Relaxed structures: PtNi2Al3

The amount of Ga in PtNi2Al3 was varied, by putting it in place of one Al atom (14-fold site) in cells of 24 and 12 atoms. In each cell the atoms and the lattice relaxed.

Ga substituting for Al (14-fold site) in PtNi2Al3 (Cmmm), 8.33% Ga, relaxed in PBEsol (VASP):
24
Lattice="2.064 -6.1665 2.9893 2.064 6.1665 2.9893 -4.1236 0 5.9756" pbc="T T T"
Ni 2.061 -2.012 3.014
Pt 0.002 -0.001 2.992
Pt 2.066 6.154 2.993
Al 2.065 -4.013 4.5
Al 0.002 -2.164 4.483
Al -2.063 -0.006 4.48
Al 2.066 -0.006 4.486
Al 0.002 2.159 4.483
Al 2.059 4.016 4.48
Ni -0.004 -4.152 5.983
Ni -2.057 -2.012 5.952
Ni 2.062 -2.017 5.981
Pt 0.001 -0.001 5.974
Ni -2.066 2.013 5.975
Ni 2.071 2.014 5.972
Ni 0.005 4.15 5.974
Ga -2.06 -3.964 7.471
Al 0.008 -2.151 7.475
Al -2.06 -0.003 7.471
Al 2.066 0.005 7.472
Al 0.003 2.154 7.455
Al -2.06 4.003 7.471
Pt 0.002 -0.012 8.962
Ni -2.054 2.013 8.966

Ga substituting for Al (14-fold site) in PtNi2Al3 (Cmmm), 16.7% Ga, relaxed in PBEsol (VASP):
12
Lattice="4.1339 -0.0067 2.9753 -4.1339 0.0067 2.9753 2.077 -6.1914 0" pbc="T T T"
Ga 2.073 -3.98 1.488
Al 0 -2.171 1.488
Al 2.07 -0.015 1.488
Ni 0.007 -4.176 2.98
Ni 4.141 -4.183 2.971
Ni -2.064 -2.011 2.954
Ni 2.07 -2.017 2.997
Pt 0.001 -0.012 2.974
Pt 4.134 -0.019 2.977
Al 2.073 -4.031 4.463
Al 0.008 -2.162 4.463
Al 2.065 -0.004 4.463
